Magnetic moments of LiMnVF6 (P321)

The starting structure is Materials Project mp-1193542.

VASP relaxed the atoms and the lattice in PBE+U, with PBE PAW potentials (Li_sv, F, V_pv, Mn_pv), a 520 eV cutoff, Gaussian smearing of 0.05 eV, U = 3.25 eV on V d, U = 3.9 eV on Mn d and 3×3×5 k-points along the computed cell's own vectors. r2SCAN was run once at that geometry, with no U, from the same starting spins. The spins are collinear and spin–orbit coupling is left out, so no moment has an orbital part. An atom's moment is the part within a sphere round it, so the atoms' moments needn't add up to the cell's. In a test, such moments on V to Ni lay typically 0.2 to 0.4 μB from measured ordered moments. In a test, a search of spin orders like the one below ended with antiparallel spins for three in four known antiferromagnets, and with parallel ones for seven in eight ferromagnets.

Computing times, on virtual CPUs of a shared Intel Xeon server
Method | k-points | Work | Runs | Total CPU time
PBE+U (VASP) | 3×3×5 | 1 cell of 27 atoms, relaxed | 6 | 5.1 h
r2SCAN (VASP) | 3×3×5 | 1 cell of 27 atoms, fixed geometry | 1 | 1.8 h
A total includes any relaxation, mostly from another method's geometry, and further runs for band edges, spin states, other properties or references, whose cells and meshes can differ.

The PBE+U formation energy is against the pure elements, each relaxed by the same method but with no U on V or Mn. It includes the fitted corrections of Wang et al. (2021) that the Materials Project uses: −0.462 eV for each F, −1.700 eV for each V and −1.668 eV for each Mn. In a test on known compounds, such values lay typically 0.05 eV per atom from measured enthalpies, and over 0.18 in one case of ten. It doesn't show whether the crystal is stable against other compounds.

The crystal is trigonal (P321). Its 27-atom cell in POSCAR format:
LiMnVF6
1.0
8.8611 0 0
-4.4305 7.6739 0
0 0 4.7275
Li F V Mn
3 18 3 3
Direct
0 0 0
0.3333 0.6667 0.499
0.6667 0.3333 0.501
0.5334 0.1093 0.7291
0.5758 0.4666 0.7291
0.8907 0.4242 0.7291
0.4242 0.8907 0.2709
0.4666 0.5758 0.2709
0.1093 0.5334 0.2709
0.2193 0.7804 0.7229
0.5612 0.7807 0.7229
0.2196 0.4388 0.7229
0.4388 0.2196 0.2771
0.7807 0.5612 0.2771
0.7804 0.2193 0.2771
0.2216 0.1069 0.7607
0.8853 0.7784 0.7607
0.8931 0.1147 0.7607
0.1147 0.8931 0.2393
0.7784 0.8853 0.2393
0.1069 0.2216 0.2393
0.6843 0.6843 0.5
0 0.3157 0.5
0.3157 0 0.5
0.3521 0.3521 0
0 0.6479 0
0.6479 0 0

Spin moments in μB, in the same order of atoms:
PBE+U: 0.00 0.00 0.00 0.02 0.02 0.02 0.02 0.02 0.02 0.01 0.01 0.01 0.01 0.01 0.01 0.01 0.01 0.01 0.01 0.01 0.01 −1.87 −1.87 −1.87 4.68 4.68 4.68
r2SCAN: 0.00 0.00 0.00 0.02 0.02 0.02 0.02 0.02 0.02 0.01 0.01 0.01 0.01 0.01 0.01 0.02 0.02 0.02 0.02 0.02 0.02 −1.82 −1.82 −1.82 4.63 4.63 4.63

Net spin moment of the 27-atom cell: PBE+U gives 9.00 μB, r2SCAN gives 9.00 μB
Formation energy: PBE+U gives −3.157 eV/atom
Volume: PBE+U gives 11.91 Å³ per atom

In PBE+U the state given has antiparallel spins that don't cancel, and a gap at the computed k-points. Its spins started with sizes of 3 μB on V and 5 μB on Mn. The crystal was first relaxed from a start with parallel spins, and two other patterns of signs were then tried at that geometry. The lower lay 2 meV per atom of Mn or V below the first state, so it was relaxed in its turn and is the one given. The first had parallel spins, with a net moment of 21.00 μB for this cell. So small a difference leaves the true order open. The relaxation kept the symmetry of the atoms and their starting spins. Any distortions of under 0.02 Å were then averaged out.

The measured lattice constant a is 8.711 Å at 293 K (Crystallography Open Database entry 4030184, 1988), while PBE+U gives 8.861 Å. The measured lattice constant c is 4.653 Å at 293 K (Crystallography Open Database entry 4030184, 1988), while PBE+U gives 4.727 Å.